Relaxed structures: Lu2Ge2O5

In Lu2Ge2O5, every Lu atom was replaced by Al or Y. Each began in the structure of Lu2Ge2O5, and the atoms and the lattice relaxed within its symmetry.

Lu2Ge2O5 (P-3m1), unstable to distortion according to a learned potential, relaxed in rev-vdW-DF2 (VASP):
{"group": "P-3m1", "cell": {"a": 3.386, "c": 12.755}, "sites": [["Ge", "2d", "1/3", "2/3", 0.8926], ["Lu", "2c", 0, 0, 0.3309], ["O", "1a", 0, 0, 0], ["O", "2d", "1/3", "2/3", 0.2182], ["O", "2d", "1/3", "2/3", 0.6104]]}
